Relaxed structures: TaP

The crystal structure of TaP was changed from I41md to WC type or rocksalt. The composition was held, and the atoms and the lattice relaxed within each structure's symmetry.

TaP (I41md), relaxed in LDA (Quantum ESPRESSO):
{"group": "I4_1md", "cell": {"a": 3.289, "c": 11.221}, "sites": [["P", "4a", 0, 0, 0.8334], ["Ta", "4a", 0, 0, 0.2506]]}

TaP (I41md), relaxed in mBEEF (VASP):
{"group": "I4_1md", "cell": {"a": 3.296, "c": 11.295}, "sites": [["P", "4a", 0, 0, 0.8336], ["Ta", "4a", 0, 0, 0.2504]]}

TaP (I41md), relaxed in N12-SX (VASP):
{"group": "I4_1md", "cell": {"a": 3.323, "c": 11.365}, "sites": [["P", "4a", 0, 0, 0.8335], ["Ta", "4a", 0, 0, 0.2505]]}

TaP (P-6m2), relaxed in r2SCAN (VASP):
{"group": "P-6m2", "cell": {"a": 3.319, "c": 3.314}, "sites": [["P", "1b", 0, 0, 0.5], ["Ta", "1e", "2/3", "1/3", 0]]}

TaP (P-6m2), relaxed in mBEEF (VASP):
{"group": "P-6m2", "cell": {"a": 3.29, "c": 3.286}, "sites": [["P", "1b", 0, 0, 0.5], ["Ta", "1e", "2/3", "1/3", 0]]}

TaP (P-6m2), relaxed in N12-SX (VASP):
{"group": "P-6m2", "cell": {"a": 3.301, "c": 3.331}, "sites": [["P", "1b", 0, 0, 0.5], ["Ta", "1e", "2/3", "1/3", 0]]}

TaP (Fm-3m), unstable to distortion according to a learned potential, relaxed in mBEEF (VASP):
{"group": "Fm-3m", "cell": {"a": 5.003}, "sites": [["P", "4b", 0, 0, 0.5], ["Ta", "4a", 0, 0, 0]]}

TaP (Fm-3m), unstable to distortion according to a learned potential, relaxed in HSE06 (VASP):
{"group": "Fm-3m", "cell": {"a": 5.017}, "sites": [["P", "4b", 0, 0, 0.5], ["Ta", "4a", 0, 0, 0]]}

TaP (Fm-3m), unstable to distortion according to a learned potential, relaxed in N12-SX (VASP):
{"group": "Fm-3m", "cell": {"a": 5.031}, "sites": [["P", "4b", 0, 0, 0.5], ["Ta", "4a", 0, 0, 0]]}
